Relaxed structures: InB2P2As

In InB2P2As, one P atom in 10 was replaced by C or Te. All runs used one cell of 30 atoms, in which the atoms and the lattice relaxed.

C substituting for P in InB2P2As (I-4m2), 1 in 10, relaxed in PBEsol (VASP):
30
Lattice="3.4615 -6.8033 0 6.9255 3.4031 0 -1.732 -5.1032 7.9338" pbc="T T T"
In 3.462 -3.401 0.005
In 3.686 -6.795 0.207
In 3.238 -0.008 0.207
P 5.215 -3.514 1.738
P 8.68 -3.374 1.736
P 1.709 -3.288 1.738
P 5.17 -0.025 1.736
C 5.193 -6.803 1.86
B 5.199 -5.372 2.653
B 1.725 -1.431 2.653
B 8.656 -5.101 2.777
B 1.73 -5.049 2.763
B 5.194 -1.754 2.763
As 3.471 -8.465 3.941
As 3.484 -5.116 3.926
As 6.914 -5.141 3.941
As 3.44 -1.687 3.926
As 6.925 -1.7 3.943
B 3.462 -3.401 5.146
B 3.428 -6.781 5.172
B 6.958 -6.825 5.172
B 0.014 -3.39 5.15
B 6.91 -3.413 5.15
P 5.193 -6.803 6.149
P 8.69 -6.853 6.2
P 1.696 -6.753 6.2
P 1.732 -3.478 6.18
P 5.192 -3.325 6.18
In 5.223 -8.52 7.915
In 5.162 -5.086 7.915

Te substituting for P in InB2P2As (I-4m2), 1 in 10, relaxed in PBEsol (VASP):
30
Lattice="3.4917 -7.1429 0 6.9921 3.5757 0 -1.7502 -5.3593 7.977" pbc="T T T"
In 6.952 -3.554 0.017
In 7.027 -0.012 0.017
Te 5.239 -7.142 1.748
P 1.772 -3.739 1.781
P 8.719 -3.616 1.79
P 5.215 -3.403 1.781
P 5.26 0.051 1.79
B 1.749 -5.447 2.802
B 8.735 -5.354 2.796
B 5.238 -1.694 2.802
B 5.233 -5.027 2.888
B 1.754 -2.114 2.888
As 3.496 -8.992 4.002
As 3.486 -5.333 4.014
As 6.983 -5.292 4.002
As 3.501 -1.808 4.014
As 6.99 -1.783 4.003
B 3.536 -7.169 5.151
B 6.942 -7.115 5.151
B -0.016 -3.596 5.19
B 3.493 -3.571 5.201
B 7.003 -3.545 5.19
P 1.783 -7.171 6.179
P 5.239 -7.142 6.227
P 8.695 -7.113 6.179
P 5.253 -3.621 6.218
P 1.733 -3.52 6.218
In 8.517 -8.928 7.824
In 1.962 -5.357 7.824
In 1.743 -8.93 7.96
